Crystal record: HfZr7 (Immm)

This crystal was built from ScZr7 (Immm) by replacing Sc by Hf.

We optimised the atoms and lattice with plane-wave r2SCAN in VASP, keeping the symmetry. We then ran OFR2 (VASP) on the result. For comparison we relaxed it with PBEsol (VASP) and the machine-learned potential MACE-MPA-0.

Computing times, on virtual CPUs of a shared Intel Xeon server
Method | k-points | One run
r2SCAN (VASP) | 12×12×12 | not given
r2SCAN (GPAW) | 12×12×12 | 65 min on 8 CPUs
PBEsol (VASP) | 12×12×12 | not given
OFR2 (VASP) | 12×12×12 | not given
MACE-MPA-0 | n/a | under 1 s on 1 CPU
One run is the wall time to compute the 8-atom cell from scratch, at fixed geometry with those k-points, plus any analysis of its bands, orbitals and charges, which differs between methods.

OFR2 is an orbital-free form of r2SCAN, made for metals, which takes the density's Laplacian in place of the kinetic energy density. The density of states is a broadened average over interpolated bands, and can be 20% or more from the value at the Fermi level itself.

Method | Formation energy (eV/atom) | Volume per atom (Å³) | Bulk modulus (GPa) | Density of states at E_F (states/eV per atom)
r2SCAN | 0.013 | 23.08 | n/a | 0.97
PBEsol | 0.011 | 22.17 | n/a | 1.08
MACE-MPA-0 | 0.034 | 23.04 | 103 | n/a
OFR2 | n/a | n/a | n/a | 1.05

It has no band gap in r2SCAN, and the states at the Fermi level are mainly Zr d.

At 0 K, MACE-MPA-0 finds no imaginary vibration in a supercell of 32 atoms.

The crystal is orthorhombic (Immm). Its primitive cell in extended XYZ format, in Å:
8
Lattice="3.1365 0 0 -1.5683 4.9621 5.932 1.5683 -4.9621 5.932" pbc="T T T"
Hf 0 0 0
Zr 1.568 0 5.932
Zr 1.568 0 2.889
Zr 1.568 0 8.975
Zr 0 2.406 4.437
Zr 3.137 -2.406 7.427
Zr 3.137 -2.406 4.437
Zr 0 2.406 7.427